PdIr3Co12 (P-6m2)

PdIr3Co12 was built from IrCo3 (P-6m2; itself made from Co by substitution) by replacing 25% of the Ir by Pd in an ordered pattern.

How was it computed?
We optimised the atoms and lattice with plane-wave PBEsol, keeping the symmetry. We then ran r2SCAN on the result. For comparison we relaxed it with the machine-learned potential SevenNet-l3i5.

Computing times, on virtual CPUs of a shared Intel Xeon (Granite Rapids) server
Method | k-points | One run
PBEsol | 7×7×4 | 3.2 min on 4 CPUs
r2SCAN | 7×7×4 | 4.1 min on 4 CPUs
SevenNet-l3i5 | n/a | 1.1 s on 1 CPU
One run is the wall time to compute the 16-atom cell from scratch, at fixed geometry with those k-points, plus any analysis of its bands, orbitals and charges, which differs between methods.

The density of states is a broadened average over interpolated bands, and can be 20% or more from the value at the Fermi level itself. The spins were started parallel, and another order may lie lower.

Where are the atoms?
data_PdIr3Co12
_symmetry_space_group_name_H-M 'P-6m2'
_symmetry_Int_Tables_number 187
_cell_length_a 5.151
_cell_length_b 5.151
_cell_length_c 8.074
_cell_angle_alpha 90
_cell_angle_beta 90
_cell_angle_gamma 120
loop_
_atom_site_label
_atom_site_fract_x
_atom_site_fract_y
_atom_site_fract_z
Co1 0.3357 0.1679 0.236
Co2 0.3333 0.6667 0.2424
Co3 0 0 0
Co4 0.0011 0.5005 0
Pd1 0 0 0.5
Ir1 0.5005 0.001 0.5

What does the calculation predict?
Formation energy (eV/atom): PBEsol gives 0.089, SevenNet-l3i5 gives 0.035
Spin moment per atom (μB): PBEsol gives 1.25, r2SCAN gives 1.47
Volume per atom (Å³): PBEsol gives 11.59, SevenNet-l3i5 gives 12.17
Bulk modulus (GPa): SevenNet-l3i5 gives 211
Density of states within 0.4 eV of E_F (states/eV per atom): PBEsol gives 1.09, r2SCAN gives 0.82

It has no band gap in PBEsol, and the states at the Fermi level are mainly Co d and Ir d.

What is known of its stability?
At 0 K, SevenNet-l3i5 finds no imaginary vibration in a supercell of 64 atoms. In PBEsol it is unstable against its elements.